Relaxed structures: Cs2SnCl2I2

In Cs2SnCl2I2, every Sn atom was replaced by Ge or Pb. Each began in the structure of Cs2SnCl2I2, and the atoms and the lattice relaxed within its symmetry.

Cs2GeCl2I2 (I4/mmm), unstable to distortion according to a learned potential, relaxed in PBEsol (VASP):
{"group": "I4/mmm", "cell": {"a": 5.33, "c": 18.467}, "sites": [["Cl", "4c", 0, 0.5, 0], ["Cs", "4e", 0, 0, 0.3705], ["Ge", "2a", 0, 0, 0], ["I", "4e", 0, 0, 0.1616]]}

Cs2PbCl2I2 (I4/mmm), relaxed in r2SCAN (our DFT code):
{"group": "I4/mmm", "cell": {"a": 5.697, "c": 19.193}, "sites": [["Cl", "4c", 0, 0.5, 0], ["Cs", "4e", 0, 0, 0.3701], ["I", "4e", 0, 0, 0.1676], ["Pb", "2a", 0, 0, 0]]}

Cs2GeCl2I2 (I4/mmm), held on the lattice of Cs2SnCl2I2, relaxed in r2SCAN (our DFT code):
{"group": "I4/mmm", "cell": {"a": 5.611, "c": 19.126}, "sites": [["Cl", "4c", 0, 0.5, 0], ["Cs", "4e", 0, 0, 0.374], ["Ge", "2a", 0, 0, 0], ["I", "4e", 0, 0, 0.1571]]}

Cs2GeCl2I2 (I4/mmm), held on the lattice of Cs2SnCl2I2, relaxed in PBEsol (VASP):
{"group": "I4/mmm", "cell": {"a": 5.538, "c": 18.795}, "sites": [["Cl", "4c", 0, 0.5, 0], ["Cs", "4e", 0, 0, 0.3734], ["Ge", "2a", 0, 0, 0], ["I", "4e", 0, 0, 0.1579]]}
